Relaxed structures: Ga4TeSe3

In Ga4TeSe3, one Te atom in 4 was replaced by Cl, Br or Sb. All runs used one cell of 32 atoms, in which the atoms and the lattice relaxed.

Cl substituting for Te in Ga4TeSe3 (P3m1), 1 in 4, spin-polarized, relaxed in PBE+D3(BJ) (VASP):
{"group": "P3m1", "cell": {"a": 7.669, "c": 16.069}, "sites": [["Cl", "1a", 0, 0, 0.8749], ["Ga", "1a", 0, 0, 0.1784], ["Ga", "1a", 0, 0, 0.331], ["Ga", "1c", "2/3", "1/3", 0.6659], ["Ga", "1c", "2/3", "1/3", 0.8186], ["Ga", "3d", 0.0014, 0.5007, 0.3309], ["Ga", "3d", 0.0021, 0.501, 0.1783], ["Ga", "3d", 0.169, 0.3379, 0.6659], ["Ga", "3d", 0.1805, 0.361, 0.8181], ["Se", "1a", 0, 0, 0.5989], ["Se", "1c", "2/3", "1/3", 0.1078], ["Se", "1c", "2/3", "1/3", 0.4014], ["Se", "3d", 0.1661, 0.3322, 0.1057], ["Se", "3d", 0.1665, 0.3329, 0.4027], ["Se", "3d", 0.5, 0, 0.594], ["Te", "3d", 0.5029, 0.0059, 0.912]]}

Br substituting for Te in Ga4TeSe3 (P3m1), 1 in 4, spin-polarized, relaxed in PBE+D3(BJ) (VASP):
{"group": "P3m1", "cell": {"a": 7.688, "c": 16.058}, "sites": [["Br", "1a", 0, 0, 0.8834], ["Ga", "1a", 0, 0, 0.1782], ["Ga", "1a", 0, 0, 0.3309], ["Ga", "1c", "2/3", "1/3", 0.6656], ["Ga", "1c", "2/3", "1/3", 0.8186], ["Ga", "3d", 0.0013, 0.5007, 0.3308], ["Ga", "3d", 0.002, 0.501, 0.1782], ["Ga", "3d", 0.1694, 0.3388, 0.6651], ["Ga", "3d", 0.1836, 0.3672, 0.8172], ["Se", "1a", 0, 0, 0.5992], ["Se", "1c", "2/3", "1/3", 0.1078], ["Se", "1c", "2/3", "1/3", 0.4012], ["Se", "3d", 0.1662, 0.3324, 0.1058], ["Se", "3d", 0.1665, 0.3329, 0.4025], ["Se", "3d", 0.5002, 0.0004, 0.5934], ["Te", "3d", 0.5029, 0.0058, 0.912]]}

Sb substituting for Te in Ga4TeSe3 (P3m1), 1 in 4, spin-polarized, relaxed in PBE+D3(BJ) (VASP) (doubtful):
{"group": "P3m1", "cell": {"a": 7.645, "c": 16.225}, "sites": [["Ga", "1a", 0, 0, 0.1789], ["Ga", "1a", 0, 0, 0.3298], ["Ga", "1c", "2/3", "1/3", 0.6662], ["Ga", "1c", "2/3", "1/3", 0.8166], ["Ga", "3d", 0.1567, 0.3134, 0.816], ["Ga", "3d", 0.1657, 0.3314, 0.6659], ["Ga", "3d", 0.5003, 0.0006, 0.3299], ["Ga", "3d", 0.5004, 0.0008, 0.1791], ["Sb", "1a", 0, 0, 0.9185], ["Se", "1a", 0, 0, 0.5925], ["Se", "1c", "2/3", "1/3", 0.1069], ["Se", "1c", "2/3", "1/3", 0.4014], ["Se", "3d", 0.1667, 0.3334, 0.4007], ["Se", "3d", 0.167, 0.334, 0.1077], ["Se", "3d", 0.5001, 0.0001, 0.5951], ["Te", "3d", 0.0035, 0.5017, 0.902]]}
